Tetragonal Ti2MoB2 from first principles

Ti2MoB2 was derived from Ti2VB2 (P4/mbm) by replacing V by Mo.

Method
The geometry is from r2SCAN (500 eV cutoff) under symmetry constraints. Values from the hybrid HSE06 and PBEsol follow a separate relaxation.

Computing times, on virtual CPUs of a shared AMD EPYC server
Method | k-points | One run
r2SCAN | 5×5×9 | 20 s on 1 CPU
PBEsol | 5×5×9 | 18 s on 1 CPU
r2SCAN+SOC | 5×5×9 | 49 s on 1 CPU
HSE06 | 5×5×9 | 33 s on 4 CPUs
One run is the wall time to compute the 10-atom cell from scratch, at fixed geometry with those k-points, plus any analysis of its bands, orbitals and charges, which differs between methods.

The resistivity is only the part that phonons cause in a perfect, ordered crystal, by the Boltzmann equation with harmonic phonons and no thermal expansion. In tests, half of 74 compounds measured 1.1 to 2 times r2SCAN's value, or 1.2 to 2.1 times PBEsol's, in part from their defects. A quarter measured more, carbides often several times as much, and a few about a third less than was computed. The mean over directions is the inverse of the mean conductivity, and is near a polycrystal's value. HSE06 tends to make a metal's bands too wide and its moments too large, so a GGA is often nearer to measurement.

Structure
The crystal is tetragonal (P4/mbm). Its primitive cell in extended XYZ format, in Å:
10
Lattice="6.0205 0 0 0 6.0205 0 0 0 3.1602" pbc="T T T"
B 2.374 5.385 1.58
B 3.646 0.636 1.58
B 0.636 2.374 1.58
B 5.385 3.646 1.58
Ti 1.099 4.109 0
Ti 4.921 1.911 0
Ti 1.911 1.099 0
Ti 4.109 4.921 0
Mo 0 0 1.58
Mo 3.01 3.01 1.58

Properties
Method | Formation energy (eV/atom) | Volume per atom (Å³) | Resistivity from phonons at 300 K (mean over directions), in μΩ cm | Bulk modulus (GPa)
r2SCAN | −0.726 | 11.45 | 13.3 | n/a
HSE06 | −0.754 | 11.32 | n/a | n/a
PBEsol | −0.726 | 11.22 | 12.8 | 233

It has no band gap in r2SCAN, and the states at the Fermi level are mainly Ti d and Mo d. It has none in HSE06 either.

Stability
At 0 K, r2SCAN finds no imaginary vibration in a supercell of 160 atoms.